Computed properties of Ag2BiSbS4 (C2/m)

This crystal was built from Ag2BiAsS4 (C2/m; itself made from AgBiSe2 by substitution) by replacing As by Sb.

VASP relaxed the cell in PBEsol, with PBE PAW potentials (S, Ag, Sb, Bi_d), a 450 eV cutoff, Gaussian smearing of 0.02 eV. That geometry also served for the hybrid HSE06 (PySCF). A copy was also relaxed with the machine-learned potential PET-OMat-S+D3(BJ).

Computing times, on virtual CPUs of a shared server
Method | k-points | One run
PBEsol (VASP) | 7×7×4 | not given
revTPSS (VASP) | 7×7×4 | not given
HSE06 (PySCF) | 4×4×2 | 1.9 h on 1 CPU
PET-OMat-S+D3(BJ) | n/a | under 1 s on 1 CPU
One run is the wall time to compute the 8-atom cell from scratch, at fixed geometry with those k-points, plus any analysis of its bands, orbitals and charges, which differs between methods.

A machine-learned potential finds that this structure, once disturbed, distorts and gains at least 25 meV per atom. Spin-orbit coupling is left out of the properties listed below, though the crystal holds Bi. The formation energy's elemental references include the S8 molecule.

The crystal is monoclinic (C2/m). Its primitive cell in POSCAR format:
Ag2BiSbS4
1.0
6.2427 -1.9771 -0.0217
6.2427 1.9771 -0.0217
-1.2354 0 6.734
S Sb Ag Bi
4 1 2 1
Direct
0.3675 0.3675 0.6284
0.6325 0.6325 0.3716
0.8703 0.8703 0.1169
0.1297 0.1297 0.8831
0.5 0.5 0
0.7467 0.7467 0.75
0.2533 0.2533 0.25
0 0 0.5

Ag has 6 S at 2.70 to 2.72 Å; Bi has 6 S at 2.82 Å; Sb has 6 S at 2.77 Å.

At 0 K, PET-OMat-S+D3(BJ) finds it unstable, with imaginary vibration at the zone centre (down to 69i cm⁻¹).

Property | PBEsol | HSE06 | PET-OMat-S+D3(BJ)
Band gap (eV) | 0.12 | 0.54 | n/a
Formation energy (eV/atom) | −0.225 | n/a | −0.305
Volume per atom (Å³) | 20.77 | n/a | 21.01
Bulk modulus (GPa) | n/a | n/a | 72